Relaxed structures: Gd2O3

The amount of Na in Gd2O3 was varied, by putting it in place of one Gd atom in cells of 30, 15 and 10 atoms. In each cell the atoms and the lattice relaxed.

Gd2O3 (P-3m1), spin-polarized, relaxed in PBEsol+U (VASP):
{"group": "P-3m1", "cell": {"a": 3.717, "c": 5.855}, "sites": [["Gd", "2d", "1/3", "2/3", 0.2478], ["O", "1a", 0, 0, 0], ["O", "2d", "1/3", "2/3", 0.6457]]}

Na substituting for Gd in Gd2O3 (P-3m1), 8.33% Na, spin-polarized, relaxed in PBEsol (our DFT code):
{"group": "P31m", "cell": {"a": 6.425, "c": 11.585}, "sites": [["Gd", "1a", 0, 0, 0.3796], ["Gd", "2b", "1/3", "2/3", 0.3782], ["Gd", "2b", "1/3", "2/3", 0.8761], ["Gd", "3c", 0, 0.6649, 0.6267], ["Gd", "3c", 0, 0.6665, 0.1219], ["Na", "1a", 0, 0, 0.871], ["O", "1a", 0, 0, 0.1754], ["O", "1a", 0, 0, 0.655], ["O", "2b", "1/3", "2/3", 0.1811], ["O", "2b", "1/3", "2/3", 0.6741], ["O", "3c", 0, 0.3438, 0.4961], ["O", "3c", 0, 0.3611, 0.01], ["O", "3c", 0, 0.6576, 0.8219], ["O", "3c", 0, 0.6701, 0.3234]]}

Na substituting for Gd in Gd2O3 (P-3m1), 8.33% Na, spin-polarized, relaxed in r2SCAN (our DFT code):
{"group": "P31m", "cell": {"a": 6.474, "c": 11.726}, "sites": [["Gd", "1a", 0, 0, 0.3787], ["Gd", "2b", "1/3", "2/3", 0.3774], ["Gd", "2b", "1/3", "2/3", 0.8755], ["Gd", "3c", 0, 0.6644, 0.6271], ["Gd", "3c", 0, 0.6665, 0.1223], ["Na", "1a", 0, 0, 0.8708], ["O", "1a", 0, 0, 0.1738], ["O", "1a", 0, 0, 0.6579], ["O", "2b", "1/3", "2/3", 0.1802], ["O", "2b", "1/3", "2/3", 0.6749], ["O", "3c", 0, 0.3414, 0.497], ["O", "3c", 0, 0.3623, 0.0089], ["O", "3c", 0, 0.6596, 0.8225], ["O", "3c", 0, 0.6699, 0.3231]]}

Na substituting for Gd in Gd2O3 (P-3m1), 16.7% Na, spin-polarized, relaxed in PBEsol (our DFT code):
15
Lattice="-5.5682 -3.2148 0 0 -6.4296 0 3.7121 0 5.7685" pbc="T T T"
Gd -1.856 -7.501 1.427
Gd -3.712 -4.286 1.402
Na 0 -4.286 1.447
O -3.661 -8.601 2.059
O -1.906 -5.389 2.059
O -0.002 -2.085 2.059
O 1.856 -1.072 3.697
O -1.856 -7.501 3.806
O 0 -4.286 3.863
Gd -1.874 -5.356 4.337
Gd 1.863 -5.375 4.337
Gd 0.011 -2.129 4.337
O 0.189 -6.373 5.696
O -1.901 -3.407 5.696
O 1.712 -3.08 5.696

Na substituting for Gd in Gd2O3 (P-3m1), 16.7% Na, spin-polarized, relaxed in r2SCAN (our DFT code):
15
Lattice="-5.6195 -3.2444 0 0 -6.4889 0 3.7464 0 5.8277" pbc="T T T"
Gd -3.746 -4.326 1.429
Gd -1.873 -7.57 1.457
Na 0 -4.326 1.451
O -3.705 -8.667 2.081
O -1.907 -5.435 2.081
O -0.007 -2.12 2.081
O 1.873 -1.081 3.749
O -1.873 -7.57 3.851
O 0 -4.326 3.88
Gd -1.898 -5.412 4.378
Gd 1.89 -5.427 4.378
Gd 0.009 -2.139 4.378
O 0.182 -6.398 5.752
O -1.886 -3.447 5.752
O 1.704 -3.132 5.752

Na substituting for Gd in Gd2O3 (P-3m1), 25% Na, spin-polarized, relaxed in PBEsol (our DFT code):
10
Lattice="3.8059 0 0 -1.903 3.296 0 0 0 10.4706" pbc="T T T"
Na 0 2.197 1.231
O 1.903 1.099 1.542
O 0 2.197 3.513
Gd 1.903 1.099 3.773
O 0 0 5.274
Gd 0 2.197 6.52
O 1.903 1.099 7.125
O 0 2.197 8.793
Gd 1.903 1.099 9.472
O 0 0 10.346

Na substituting for Gd in Gd2O3 (P-3m1), 25% Na, spin-polarized, relaxed in PBEsol+U (VASP):
10
Lattice="3.813 0 0 -1.9065 3.3022 0 0 0 10.6303" pbc="T T T"
Na 0 2.201 1.228
O 1.907 1.101 1.516
O 0 2.201 3.477
Gd 1.907 1.101 3.858
O 0 0 5.32
Gd 0 2.201 6.657
O 1.907 1.101 7.242
O 0 2.201 8.951
Gd 1.907 1.101 9.607
O 0 0 10.61

Na substituting for Gd in Gd2O3 (P-3m1), 25% Na, spin-polarized, relaxed in r2SCAN (our DFT code):
10
Lattice="3.8014 0 0 -1.9007 3.2921 0 0 0 10.795" pbc="T T T"
Na 0 2.195 1.24
O 1.901 1.097 1.559
O 0 2.195 3.491
Gd 1.901 1.097 3.923
O 0 0 5.397
Gd 0 2.195 6.776
O 1.901 1.097 7.374
O 0 2.195 9.085
Gd 1.901 1.097 9.743
O 0 0 10.785
